Computed properties of Mo2VSnS8 (Imm2)

Mo2VSnS8 was built from W2VSnS8 (Imm2; itself made from WS2 by substitution) by replacing W by Mo.

How was it computed?
Our DFT code relaxed the cell in r2SCAN+D3(BJ), with our DFT code's soft PAW datasets, plane waves to 500 eV, Gaussian smearing of 0.1 eV. That geometry also served for the hybrid HSE06+D3(BJ) (our DFT code). A copy was also relaxed with rVV10 (our DFT code).

Computing times, on virtual CPUs of a shared AMD EPYC server
Method | k-points | One run
r2SCAN+D3(BJ) (our DFT code) | 9×9×9 | 1.9 min on 6 CPUs
r2SCAN+D3(BJ) (VASP) | 9×9×9 | not given
rVV10 (our DFT code) | 9×9×9 | 2.9 min on 6 CPUs
r2SCAN-L (VASP) | 9×9×9 | not given
r2SCAN (our DFT code) | 9×9×9 | 3.4 min on 2 CPUs
HSEsol (our DFT code) | 9×9×9 | 4.4 min on 16 CPUs
HSE06+D3(BJ) (our DFT code) | 9×9×9 | 4.3 min on 16 CPUs
PBEsol+DMFT (w2dynamics) | 10×10×10 | not given
One run is the wall time to compute the 12-atom cell from scratch, at fixed geometry with those k-points, plus any analysis of its bands, orbitals and charges, which differs between methods. DMFT's k-points and times are for primitive cells, which can have fewer atoms, and one run covers its bands and all the iterations of its loop.

r2SCAN+D3(BJ) tends to overstate a metal's moments. The formation energy's elemental references include the S8 molecule. HSE06+D3(BJ) tends to make a metal's bands too wide and its moments too large, so a GGA is often nearer to measurement. The density of states is a broadened average over interpolated bands, and can be 20% or more from the value at the Fermi level itself. The spins were started parallel, and another order may lie lower.

What does the calculation predict?
Property | r2SCAN+D3(BJ) | HSE06+D3(BJ) | rVV10
Formation energy (eV/atom) | −0.781 | n/a | −0.689
Spin moment per atom (μB) | 0.10 | 0.09 | 0.09
Volume per atom (Å³) | 18.93 | n/a | 19.62
Density of states within 0.4 eV of E_F (states/eV per atom) | 0.21 | 0.14 | 0.27

It has no band gap in r2SCAN+D3(BJ), and the states at the Fermi level are mainly S p and V d. It has none in HSEsol or HSE06+D3(BJ) either. Dynamical mean-field theory (PBEsol+DMFT in w2dynamics; U = 3.2 eV and J = 0.53 eV on Mo d; U = 4.9 eV and J = 0.64 eV on V d; a static U of 3 eV on S p) describes the paramagnet at 600 K. Such results depend on U and J, and some true Mott insulators stay metals. The paramagnet is a metal whose quasiparticles are damped, so its mass enhancement is rough. It has a mass enhancement of 2.0 and unscreened d moments of up to 0.9 μB.

Where are the atoms?
{"space_group": "Imm2 (No. 44)", "abc_angstrom": [3.27, 24.343, 5.708], "angles": [90, 90, 90], "sites": [["S", "4d", 0, 0.3122, 0.3332], ["S", "4d", 0, 0.0627, 0.6881], ["S", "4d", 0, 0.1876, 0.3344], ["S", "4d", 0, 0.4346, 0.6453], ["V", "2b", 0, 0.5, 0.3311], ["Sn", "2a", 0, 0, 0.3331], ["Mo", "4d", 0, 0.2502, 0.6668]]}